Relaxed structures: TiRh4ZnCdAl

A uniaxial stress strained TiRh4ZnCdAl along [001]. Positive strain is tensile. The atoms and the rest of the lattice relaxed, so that the only stress is the imposed one.

TiRh4ZnCdAl (P4mm), relaxed in r2SCAN (VASP):
{"group": "P4mm", "cell": {"a": 4.304, "c": 12.372}, "sites": [["Al", "1b", 0.5, 0.5, 0.2452], ["Al", "1b", 0.5, 0.5, 0.7551], ["Cd", "1a", 0, 0, 0.2459], ["Cd", "1b", 0.5, 0.5, 0.5046], ["Rh", "2c", 0, 0.5, 0.1161], ["Rh", "2c", 0, 0.5, 0.3736], ["Rh", "2c", 0, 0.5, 0.6377], ["Rh", "2c", 0, 0.5, 0.8727], ["Ti", "1a", 0, 0, 0.5048], ["Ti", "1a", 0, 0, 0.9949], ["Zn", "1a", 0, 0, 0.7537], ["Zn", "1b", 0.5, 0.5, 0.9957]]}

TiRh4ZnCdAl (P4mm), relaxed in PBEsol (GPAW):
{"group": "P4mm", "cell": {"a": 4.286, "c": 12.332}, "sites": [["Al", "1b", 0.5, 0.5, 0.2454], ["Al", "1b", 0.5, 0.5, 0.7549], ["Cd", "1a", 0, 0, 0.2461], ["Cd", "1b", 0.5, 0.5, 0.5043], ["Rh", "2c", 0, 0.5, 0.1165], ["Rh", "2c", 0, 0.5, 0.3737], ["Rh", "2c", 0, 0.5, 0.6369], ["Rh", "2c", 0, 0.5, 0.8729], ["Ti", "1a", 0, 0, 0.5046], ["Ti", "1a", 0, 0, 0.9951], ["Zn", "1a", 0, 0, 0.7535], ["Zn", "1b", 0.5, 0.5, 0.996]]}

TiRh4ZnCdAl (P4mm), +1% uniaxial strain along [001], relaxed in r2SCAN (VASP):
{"group": "P4mm", "cell": {"a": 4.289, "c": 12.495}, "sites": [["Al", "1b", 0.5, 0.5, 0.2453], ["Al", "1b", 0.5, 0.5, 0.7551], ["Cd", "1a", 0, 0, 0.2457], ["Cd", "1b", 0.5, 0.5, 0.5049], ["Rh", "2c", 0, 0.5, 0.1157], ["Rh", "2c", 0, 0.5, 0.3737], ["Rh", "2c", 0, 0.5, 0.638], ["Rh", "2c", 0, 0.5, 0.8727], ["Ti", "1a", 0, 0, 0.5048], ["Ti", "1a", 0, 0, 0.9948], ["Zn", "1a", 0, 0, 0.754], ["Zn", "1b", 0.5, 0.5, 0.9954]]}

TiRh4ZnCdAl (P4mm), +1% uniaxial strain along [001], relaxed in PBEsol (GPAW):
{"group": "P4mm", "cell": {"a": 4.27, "c": 12.456}, "sites": [["Al", "1b", 0.5, 0.5, 0.2455], ["Al", "1b", 0.5, 0.5, 0.7549], ["Cd", "1a", 0, 0, 0.2459], ["Cd", "1b", 0.5, 0.5, 0.5046], ["Rh", "2c", 0, 0.5, 0.1161], ["Rh", "2c", 0, 0.5, 0.3738], ["Rh", "2c", 0, 0.5, 0.6372], ["Rh", "2c", 0, 0.5, 0.8729], ["Ti", "1a", 0, 0, 0.5046], ["Ti", "1a", 0, 0, 0.995], ["Zn", "1a", 0, 0, 0.7537], ["Zn", "1b", 0.5, 0.5, 0.9958]]}

TiRh4ZnCdAl (P4mm), +2% uniaxial strain along [001], relaxed in r2SCAN (VASP):
{"group": "P4mm", "cell": {"a": 4.273, "c": 12.618}, "sites": [["Al", "1b", 0.5, 0.5, 0.2453], ["Al", "1b", 0.5, 0.5, 0.7551], ["Cd", "1a", 0, 0, 0.2455], ["Cd", "1b", 0.5, 0.5, 0.5051], ["Rh", "2c", 0, 0.5, 0.1153], ["Rh", "2c", 0, 0.5, 0.3738], ["Rh", "2c", 0, 0.5, 0.6384], ["Rh", "2c", 0, 0.5, 0.8727], ["Ti", "1a", 0, 0, 0.5048], ["Ti", "1a", 0, 0, 0.9947], ["Zn", "1a", 0, 0, 0.7541], ["Zn", "1b", 0.5, 0.5, 0.9952]]}

TiRh4ZnCdAl (P4mm), +2% uniaxial strain along [001], relaxed in PBEsol (GPAW):
{"group": "P4mm", "cell": {"a": 4.254, "c": 12.579}, "sites": [["Al", "1b", 0.5, 0.5, 0.2455], ["Al", "1b", 0.5, 0.5, 0.7549], ["Cd", "1a", 0, 0, 0.2457], ["Cd", "1b", 0.5, 0.5, 0.5048], ["Rh", "2c", 0, 0.5, 0.1157], ["Rh", "2c", 0, 0.5, 0.3739], ["Rh", "2c", 0, 0.5, 0.6375], ["Rh", "2c", 0, 0.5, 0.8729], ["Ti", "1a", 0, 0, 0.5047], ["Ti", "1a", 0, 0, 0.9949], ["Zn", "1a", 0, 0, 0.7539], ["Zn", "1b", 0.5, 0.5, 0.9955]]}

TiRh4ZnCdAl (P4mm), +3% uniaxial strain along [001], relaxed in r2SCAN (VASP):
{"group": "P4mm", "cell": {"a": 4.258, "c": 12.742}, "sites": [["Al", "1b", 0.5, 0.5, 0.2454], ["Al", "1b", 0.5, 0.5, 0.7551], ["Cd", "1a", 0, 0, 0.2453], ["Cd", "1b", 0.5, 0.5, 0.5053], ["Rh", "2c", 0, 0.5, 0.1149], ["Rh", "2c", 0, 0.5, 0.3738], ["Rh", "2c", 0, 0.5, 0.6387], ["Rh", "2c", 0, 0.5, 0.8726], ["Ti", "1a", 0, 0, 0.5049], ["Ti", "1a", 0, 0, 0.9946], ["Zn", "1a", 0, 0, 0.7544], ["Zn", "1b", 0.5, 0.5, 0.995]]}

TiRh4ZnCdAl (P4mm), +3% uniaxial strain along [001], relaxed in PBEsol (GPAW):
{"group": "P4mm", "cell": {"a": 4.237, "c": 12.702}, "sites": [["Al", "1b", 0.5, 0.5, 0.2455], ["Al", "1b", 0.5, 0.5, 0.7549], ["Cd", "1a", 0, 0, 0.2455], ["Cd", "1b", 0.5, 0.5, 0.505], ["Rh", "2c", 0, 0.5, 0.1154], ["Rh", "2c", 0, 0.5, 0.3739], ["Rh", "2c", 0, 0.5, 0.6378], ["Rh", "2c", 0, 0.5, 0.8729], ["Ti", "1a", 0, 0, 0.5047], ["Ti", "1a", 0, 0, 0.9948], ["Zn", "1a", 0, 0, 0.7541], ["Zn", "1b", 0.5, 0.5, 0.9953]]}

TiRh4ZnCdAl (P4mm), +3% uniaxial strain along [001], other dimensions held, relaxed in r2SCAN (VASP):
{"group": "P4mm", "cell": {"a": 4.304, "c": 12.742}, "sites": [["Al", "1b", 0.5, 0.5, 0.2454], ["Al", "1b", 0.5, 0.5, 0.7551], ["Cd", "1a", 0, 0, 0.2454], ["Cd", "1b", 0.5, 0.5, 0.5053], ["Rh", "2c", 0, 0.5, 0.1149], ["Rh", "2c", 0, 0.5, 0.374], ["Rh", "2c", 0, 0.5, 0.6385], ["Rh", "2c", 0, 0.5, 0.8727], ["Ti", "1a", 0, 0, 0.5048], ["Ti", "1a", 0, 0, 0.9946], ["Zn", "1a", 0, 0, 0.7542], ["Zn", "1b", 0.5, 0.5, 0.9951]]}

TiRh4ZnCdAl (P4mm), +3% uniaxial strain along [001], other dimensions held, relaxed in PBEsol (GPAW):
{"group": "P4mm", "cell": {"a": 4.286, "c": 12.702}, "sites": [["Al", "1b", 0.5, 0.5, 0.2456], ["Al", "1b", 0.5, 0.5, 0.7549], ["Cd", "1a", 0, 0, 0.2457], ["Cd", "1b", 0.5, 0.5, 0.5049], ["Rh", "2c", 0, 0.5, 0.1154], ["Rh", "2c", 0, 0.5, 0.3741], ["Rh", "2c", 0, 0.5, 0.6376], ["Rh", "2c", 0, 0.5, 0.873], ["Ti", "1a", 0, 0, 0.5047], ["Ti", "1a", 0, 0, 0.9948], ["Zn", "1a", 0, 0, 0.7539], ["Zn", "1b", 0.5, 0.5, 0.9954]]}
